Relaxed structures: Li16Nb2N8O

One point defect at a time was put into Li16Nb2N8O: Li vacancy (next to 6 Li and 4 N); Li vacancy (next to 6 Li, 3 N and 1 O); N vacancy (site 1 of 2). The perfect cell has 27 atoms. Its lattice was held, and the atoms relaxed.

Li16Nb2N8O (R-3), relaxed in PBE (Quantum ESPRESSO):
{"group": "R-3", "cell": {"a": 5.976, "c": 25.456}, "sites": [["Li", "6c", 0, 0, 0.0773], ["Li", "6c", 0, 0, 0.4177], ["Li", "18f", 0.0081, 0.3664, 0.3096], ["Li", "18f", 0.0246, 0.3893, 0.8084], ["N", "6c", 0, 0, 0.3264], ["N", "18f", 0.0011, 0.312, 0.2246], ["Nb", "6c", 0, 0, 0.2493], ["O", "3a", 0, 0, 0]]}

A neutral Li vacancy (next to 6 Li and 4 N) in Li16Nb2N8O (R-3), 27-atom cell, spin-polarized, relaxed in PBE (Quantum ESPRESSO):
{"group": "R3", "cell": {"a": 5.976, "c": 25.456}, "sites": [["Li", "3a", 0, 0, 0.0758], ["Li", "3a", 0, 0, 0.4217], ["Li", "3a", 0, 0, 0.9204], ["Li", "9b", 0.0136, 0.6196, 0.1945], ["Li", "9b", 0.0172, 0.29, 0.1427], ["Li", "9b", 0.0288, 0.3976, 0.304], ["Li", "9b", 0.0428, 0.6992, 0.0239], ["N", "3a", 0, 0, 0.3264], ["N", "3a", 0, 0, 0.6772], ["N", "9b", 0.0201, 0.6686, 0.4434], ["N", "9b", 0.0382, 0.3518, 0.8898], ["Nb", "3a", 0, 0, 0.2499], ["Nb", "3a", 0, 0, 0.7527], ["O", "3a", 0, 0, 0.9986]]}

A neutral Li vacancy (next to 6 Li, 3 N and 1 O) in Li16Nb2N8O (R-3), 27-atom cell, spin-polarized, relaxed in PBE (Quantum ESPRESSO):
{"group": "R3", "cell": {"a": 5.976, "c": 25.456}, "sites": [["Li", "3a", 0, 0, 0.0784], ["Li", "3a", 0, 0, 0.4177], ["Li", "3a", 0, 0, 0.5826], ["Li", "9b", 0.018, 0.3924, 0.809], ["Li", "9b", 0.0362, 0.6907, 0.0239], ["Li", "9b", 0.0657, 0.3576, 0.6372], ["Li", "9b", 0.0736, 0.6946, 0.5285], ["N", "3a", 0, 0, 0.3268], ["N", "3a", 0, 0, 0.6729], ["N", "9b", 0.0161, 0.374, 0.8898], ["N", "9b", 0.0263, 0.6708, 0.4429], ["Nb", "3a", 0, 0, 0.25], ["Nb", "3a", 0, 0, 0.7505], ["O", "3a", 0, 0, 0.0045]]}

A neutral N vacancy (site 1 of 2) in Li16Nb2N8O (R-3), 27-atom cell, spin-polarized, relaxed in PBE (Quantum ESPRESSO):
{"group": "R3", "cell": {"a": 5.976, "c": 25.456}, "sites": [["Li", "3a", 0, 0, 0.0763], ["Li", "3a", 0, 0, 0.4285], ["Li", "3a", 0, 0, 0.5797], ["Li", "3a", 0, 0, 0.9209], ["Li", "9b", 0.0075, 0.3959, 0.3067], ["Li", "9b", 0.0239, 0.2945, 0.1424], ["Li", "9b", 0.0395, 0.6924, 0.0249], ["Li", "9b", 0.0575, 0.7018, 0.5245], ["N", "3a", 0, 0, 0.6745], ["N", "9b", 0.0003, 0.3121, 0.2242], ["N", "9b", 0.0218, 0.6699, 0.4423], ["Nb", "3a", 0, 0, 0.247], ["Nb", "3a", 0, 0, 0.7512], ["O", "3a", 0, 0, 0.0006]]}
